Trigonal Pb7STe6 from first principles

The starting structure is that of PbTe (Fm-3m), with 1/7 of the Te replaced by S in one ordered arrangement.

Method
r2SCAN: meta-GGA DFT (VASP), gave the structure
HSE06: hybrid DFT (VASP), at the r2SCAN geometry
PBEsol: plane-wave DFT (VASP), relaxed for itself
PET-OMAD-S: machine-learned potential, relaxed for itself

Computing times, on virtual CPUs of a shared AMD EPYC server
Method | k-points | One run
r2SCAN (VASP) | 7×7×7 | 16 min on 16 CPUs
PBEsol (VASP) | 7×7×7 | 3.6 min on 16 CPUs
OFR2 (VASP) | 7×7×7 | 4.5 min on 16 CPUs
HSE06 (VASP) | 4×4×4 | 64 min on 16 CPUs
PET-OMAD-S | n/a | under 1 s on 1 CPU
One run is the wall time to compute the 14-atom cell from scratch, at fixed geometry with those k-points, plus any analysis of its bands, orbitals and charges, which differs between methods. Semilocal runs correct the energies, forces and stresses of HSE06 (VASP) for a coarse k-mesh, and a single run's time leaves them out.

Spin-orbit coupling is left out of the properties listed below, though the crystal holds Pb and Te. The formation energy's elemental references include the S8 molecule. The HSE06 k-mesh is coarse, which can put its gap about 0.1 eV off.

Structure
Trigonal, R-3m (No. 166, hexagonal axes), with a = 4.564 Å, c = 78.167 Å
S 3b (0, 0, 1/2)
Te 6c (0, 0, 0.3578), 6c (0, 0, 0.0733), 6c (0, 0, 0.2111)
Pb 6c (0, 0, 0.2844), 6c (0, 0, 0.4312), 6c (0, 0, 0.1469), 3a (0, 0, 0)

Properties
Property | Method and value
Band gap (eV) | r2SCAN gives 0.94, HSE06 gives 1.07, PBEsol gives 0.52
Formation energy (eV/atom) | r2SCAN gives −0.525, PBEsol gives −0.391, PET-OMAD-S gives −0.389
Volume per atom (Å³) | r2SCAN gives 33.57, PBEsol gives 32.18, PET-OMAD-S gives 32.24
Bulk modulus (GPa) | PET-OMAD-S gives 43
Harmonic-mean hole mass (m_e) | r2SCAN gives 0.14, PBEsol gives 0.11

In r2SCAN the gap is direct; the valence edge is mainly Te p and Pb s; the conduction edge is mainly Pb p and Te s.

Stability
At 0 K, PET-OMAD-S finds no imaginary vibration in a supercell of 56 atoms.